Crystal record: BaSrAu2O8 (P1)

This crystal was built from BaCuO4 (P-1) by replacing 50% of the Ba by Sr in an ordered pattern, then replacing Cu by Au.

r2SCAN: meta-GGA DFT (VASP), gave the structure
G0W0@r2SCAN: many-body GW (VASP), at the r2SCAN geometry

Computing times, on virtual CPUs of a shared Intel Xeon server
Method | k-points | One run
r2SCAN (VASP) | 6×5×4 | not given
r2SCAN (GPAW) | 6×5×4 | 11 min on 8 CPUs
LAK (VASP) | 6×5×4 | not given
MN15 (VASP) | 3×3×3 | not given
HSE06 (VASP) | 4×3×3 | not given
G0W0@r2SCAN (VASP) | 3×3×2 | not given
evGW0@PBEsol (VASP) | 3×2×2 | not given
One run is the wall time to compute the 12-atom cell from scratch, at fixed geometry with those k-points, plus any analysis of its bands, orbitals and charges, which differs between methods. Semilocal runs correct the energies, forces and stresses of HSE06 (VASP) for a coarse k-mesh, and a single run's time leaves them out.

The G0W0@r2SCAN k-mesh misses a band edge, which was reached by a step of 0.09 eV along the r2SCAN bands.

Property | Method and value
Band gap (eV) | r2SCAN gives 0.79, G0W0@r2SCAN gives 2.09
Formation energy (eV/atom) | r2SCAN gives −1.127
Volume per atom (Å³) | r2SCAN gives 15.31
Harmonic-mean electron mass (m_e) | r2SCAN gives 1.218

In r2SCAN the gap is indirect; the valence edge is mainly O p and Au d; the conduction edge is mainly O p. In GPAW, r2SCAN gives a formation energy of −1.033 eV/atom. The self-consistent evGW0@PBEsol in the program VASP gives a band gap of 2.18 eV. MN15 typically makes a semiconductor's gap 1.1 eV too wide. The hybrid MN15 in the program VASP disagrees on the band gap, giving 3.85 eV. LMBJ in the program VASP has no result, as it failed a test of convergence. The machine-learned potential MACE-MPA-0 has no result, as it relaxes the parent to another structure.

The crystal is triclinic (P1). Its primitive cell in extended XYZ format, in Å:
12
Lattice="4.785 0.0842 0.0984 0.3355 5.8628 -0.091 0.2003 1.2882 6.54" pbc="T T T"
O 0.774 4.823 3.146
O 4.697 2.349 3.243
O 1.458 1.65 5.494
O 3.791 5.7 1.233
O 1.64 3.622 0.622
O 3.664 3.617 5.904
O 2.691 4.258 5.279
O 2.573 2.971 1.292
Au 1.259 3.202 4.304
Au 4.087 4.017 2.207
Sr 1.102 0.662 1.428
Ba 4.189 6.539 5.133